Relaxed structures: Zr4C3O

In Zr4C3O, one O atom in 4 was replaced by F or P. All runs used one cell of 32 atoms, in which the atoms and the lattice relaxed.

Zr4C3O (Cmmm), relaxed in r2SCAN+rVV10:
{"group": "Cmmm", "cell": {"a": 6.629, "b": 9.331, "c": 3.3}, "sites": [["C", "2c", 0, 0.5, 0.5], ["C", "4e", 0.25, 0.25, 0], ["O", "2d", 0, 0, 0.5], ["Zr", "4g", 0.2392, 0.5, 0], ["Zr", "4j", 0, 0.2526, 0.5]]}

F substituting for O in Zr4C3O (Cmmm), 1 in 4, relaxed in r2SCAN:
{"group": "Immm", "cell": {"a": 6.664, "b": 9.373, "c": 13.255}, "sites": [["C", "2b", 0, 0.5, 0.5], ["C", "2d", 0, 0.5, 0], ["C", "4j", 0, 0.5, 0.2511], ["C", "16o", 0.2495, 0.2488, 0.3755], ["F", "2c", 0, 0, 0.5], ["O", "2a", 0, 0, 0], ["O", "4i", 0, 0, 0.2496], ["Zr", "4g", 0, 0.2545, 0], ["Zr", "4h", 0, 0.2633, 0.5], ["Zr", "8l", 0, 0.2502, 0.251], ["Zr", "8m", 0.2311, 0.5, 0.1299], ["Zr", "8m", 0.2403, 0.5, 0.3739]]}

F substituting for O in Zr4C3O (Cmmm), 1 in 4, relaxed in PBEsol:
{"group": "Immm", "cell": {"a": 6.604, "b": 9.294, "c": 13.148}, "sites": [["C", "2b", 0, 0.5, 0.5], ["C", "2d", 0, 0.5, 0], ["C", "4j", 0, 0.5, 0.2512], ["C", "16o", 0.2495, 0.2488, 0.3755], ["F", "2c", 0, 0, 0.5], ["O", "2a", 0, 0, 0], ["O", "4i", 0, 0, 0.2496], ["Zr", "4g", 0, 0.2541, 0], ["Zr", "4h", 0, 0.2627, 0.5], ["Zr", "8l", 0, 0.2499, 0.2509], ["Zr", "8m", 0.2325, 0.5, 0.1298], ["Zr", "8m", 0.2416, 0.5, 0.3741]]}

F substituting for O in Zr4C3O (Cmmm), 1 in 4, relaxed in r2SCAN+rVV10:
{"group": "Immm", "cell": {"a": 6.648, "b": 9.354, "c": 13.23}, "sites": [["C", "2b", 0, 0.5, 0.5], ["C", "2d", 0, 0.5, 0], ["C", "4j", 0, 0.5, 0.2511], ["C", "16o", 0.2495, 0.2488, 0.3755], ["F", "2c", 0, 0, 0.5], ["O", "2a", 0, 0, 0], ["O", "4i", 0, 0, 0.2496], ["Zr", "4g", 0, 0.2543, 0], ["Zr", "4h", 0, 0.263, 0.5], ["Zr", "8l", 0, 0.2502, 0.251], ["Zr", "8m", 0.2317, 0.5, 0.1298], ["Zr", "8m", 0.2407, 0.5, 0.3739]]}

P substituting for O in Zr4C3O (Cmmm), 1 in 4, relaxed in r2SCAN:
{"group": "Immm", "cell": {"a": 6.719, "b": 9.452, "c": 13.331}, "sites": [["C", "2b", 0, 0.5, 0.5], ["C", "2d", 0, 0.5, 0], ["C", "4j", 0, 0.5, 0.2541], ["C", "16o", 0.2465, 0.2467, 0.1261], ["O", "2a", 0, 0, 0], ["O", "4i", 0, 0, 0.2463], ["P", "2c", 0, 0, 0.5], ["Zr", "4g", 0, 0.2541, 0], ["Zr", "4h", 0, 0.26, 0.5], ["Zr", "8l", 0, 0.2519, 0.2502], ["Zr", "8m", 0.232, 0.5, 0.129], ["Zr", "8m", 0.2405, 0.5, 0.3757]]}

P substituting for O in Zr4C3O (Cmmm), 1 in 4, relaxed in PBEsol:
{"group": "Immm", "cell": {"a": 6.659, "b": 9.369, "c": 13.221}, "sites": [["C", "2b", 0, 0.5, 0.5], ["C", "2d", 0, 0.5, 0], ["C", "4j", 0, 0.5, 0.2543], ["C", "16o", 0.2469, 0.2472, 0.1259], ["O", "2a", 0, 0, 0], ["O", "4i", 0, 0, 0.2466], ["P", "2c", 0, 0, 0.5], ["Zr", "4g", 0, 0.2539, 0], ["Zr", "4h", 0, 0.2603, 0.5], ["Zr", "8l", 0, 0.2515, 0.2505], ["Zr", "8m", 0.2326, 0.5, 0.1295], ["Zr", "8m", 0.2419, 0.5, 0.3758]]}

P substituting for O in Zr4C3O (Cmmm), 1 in 4, relaxed in r2SCAN+rVV10:
{"group": "Immm", "cell": {"a": 6.705, "b": 9.433, "c": 13.306}, "sites": [["C", "2b", 0, 0.5, 0.5], ["C", "2d", 0, 0.5, 0], ["C", "4j", 0, 0.5, 0.2542], ["C", "16o", 0.2465, 0.2467, 0.1261], ["O", "2a", 0, 0, 0], ["O", "4i", 0, 0, 0.2464], ["P", "2c", 0, 0, 0.5], ["Zr", "4g", 0, 0.254, 0], ["Zr", "4h", 0, 0.26, 0.5], ["Zr", "8l", 0, 0.2517, 0.2502], ["Zr", "8m", 0.2323, 0.5, 0.1291], ["Zr", "8m", 0.2409, 0.5, 0.3757]]}
